CuSbSe2 (P3m1)

This crystal was derived from AuSbSe2 (P3m1; itself made from ZnTe by substitution) by replacing Au by Cu.

Structure relaxed by PBE in the program Quantum ESPRESSO. Relaxed separately: the machine-learned potential PET-OMAD-S.

Computing times, on virtual CPUs of a shared server
Method | k-points | One run
PBE (Quantum ESPRESSO) | 10×10×7 | 2.4 min on 4 CPUs
PET-OMAD-S | n/a | under 1 s on 1 CPU
One run is the wall time to compute the 4-atom cell from scratch, at fixed geometry with those k-points, plus any analysis of its bands, orbitals and charges, which differs between methods.

The cell's proportions changed by 33% as it relaxed. A machine-learned potential finds that this structure, once disturbed, distorts and gains at least 139 meV per atom. The density of states is a broadened average over interpolated bands, and can be 20% or more from the value at the Fermi level itself. The Fermi velocity is from interpolated bands, which at times puts it 10 to 20% too low.

The crystal is trigonal (P3m1). Its primitive cell in POSCAR format:
CuSbSe2
1.0
4.1048 0 0
-2.0524 3.5548 0
0 0 7.2937
Se Sb Cu
2 1 1
Direct
0.3333 0.6667 0.4186
0.6667 0.3333 0.8158
0.3333 0.6667 0.0349
0.6667 0.3333 0.4807

Property | Method and value
Formation energy (eV/atom) | PBE gives −0.023, PET-OMAD-S gives 0.005
Volume per atom (Å³) | PBE gives 26.61, PET-OMAD-S gives 24.83
Density of states at E_F (states/eV per atom) | PBE gives 0.40
Mean Fermi velocity (10⁵ m/s) | PBE gives 4.1

It has no band gap in PBE, and the states at the Fermi level are mainly Se p, Sb p and Cu d.

At 0 K, PET-OMAD-S finds a vibration that is very soft or unstable.